Orthorhombic Cs3CuCrO4 from first principles

The starting structure is that of K3Cu2O4 (Cmcm), with the Cu on one of its sites replaced by Cr, and K replaced by Cs.

Method
VASP relaxed the atoms and the lattice in PBE+U, with PBE PAW potentials (O, Cr_pv, Cu, Cs_sv), a 520 eV cutoff, Gaussian smearing of 0.05 eV, U = 3.7 eV on Cr d and 4×4×2 k-points along the computed cell's own vectors. r2SCAN was run once at that geometry, with no U, from the same starting spins. Its potential for Cr has the 3p shell in the core. The spins are collinear and spin–orbit coupling is left out, so no moment has an orbital part. An atom's moment is the part within a sphere round it, so the atoms' moments needn't add up to the cell's. In a test, such moments on V to Ni lay typically 0.2 to 0.4 μB from measured ordered moments. In a test, a search of spin orders like the one below ended with antiparallel spins for three in four known antiferromagnets, and with parallel ones for seven in eight ferromagnets.

Computing times, on virtual CPUs of a shared server
Method | k-points | Work | Runs | Total CPU time
PBE+U (VASP) | 4×4×2 | 1 cell of 18 atoms, relaxed | 10 | 24 h
r2SCAN (VASP) | 4×4×2 | 1 cell of 18 atoms, fixed geometry | 1 | 68 min
A total includes any relaxation, mostly from another method's geometry, and further runs for band edges, spin states, other properties or references, whose cells and meshes can differ.

The relaxed crystal lies within 0.1 Å of the higher symmetry Cmcm. In a test of crystals so near a higher symmetry, about one in twenty had stopped over 1 meV per atom short of its minimum. The PBE+U formation energy is against the pure elements, each relaxed by the same method but with no U on Cr. It includes the fitted corrections of Wang et al. (2021) that the Materials Project uses: −0.687 eV for each O and −1.999 eV for each Cr. In a test on known compounds, such values lay typically 0.05 eV per atom from measured enthalpies, and over 0.18 in one case of ten. It doesn't show whether the crystal is stable against other compounds.

Structure
The crystal is orthorhombic, Amm2 (No. 38), with a = 11.340 Å, b = 6.617 Å, c = 10.567 Å. These and the sites are of the conventional cell, and the computed one has 18 atoms.

Element | Site | Position | Spin moment in PBE+U (μB) | Spin moment in r2SCAN (μB)
O | 8f | 0.3644, 0.1956, 0.0574 | −0.14 | −0.14
O | 8f | 0.1353, 0.3042, 0.4432 | 0.06 | 0.07
Cr | 4c | 1/4, 0, 0.0004 | 2.89 | 2.82
Cu | 2a | 0, 0, 0.9459 | 0.49 | 0.55
Cu | 2b | 1/2, 0, 0.0523 | −0.47 | −0.53
Cs | 4c | 0.1701, 0, 0.6509 | 0.00 | 0.00
Cs | 4c | 0.3296, 0, 0.3487 | 0.01 | 0.01
Cs | 2a | 0, 0, 0.3047 | 0.00 | 0.00
Cs | 2b | 1/2, 0, 0.6947 | 0.00 | 0.01

Results
Property | Method and value
Net spin moment of the 18-atom cell | PBE+U gives 6.00 μB, r2SCAN gives 6.00 μB
Formation energy | PBE+U gives −1.501 eV/atom
Volume | PBE+U gives 22.02 Å³ per atom

In PBE+U the state given has antiparallel spins that don't cancel, and a gap at the computed k-points. Its spins started with sizes of 4 μB on Cr and 1 μB on Cu. The crystal was first relaxed from a start with parallel spins, and two other patterns of signs were then tried at that geometry. The lower lay 19 meV per atom of Cr or Cu below the first state, so it was relaxed in its turn and is the one given. The first had parallel spins, with a net moment of 8.00 μB for this cell. An order that wasn't tried may lie lower. The relaxation kept the symmetry of the atoms and their starting spins. Any distortions of under 0.02 Å were then averaged out. The crystal started in the space group Cmcm and ended in Amm2. That change may belong to this one state at 0 K, and need not be seen in a sample.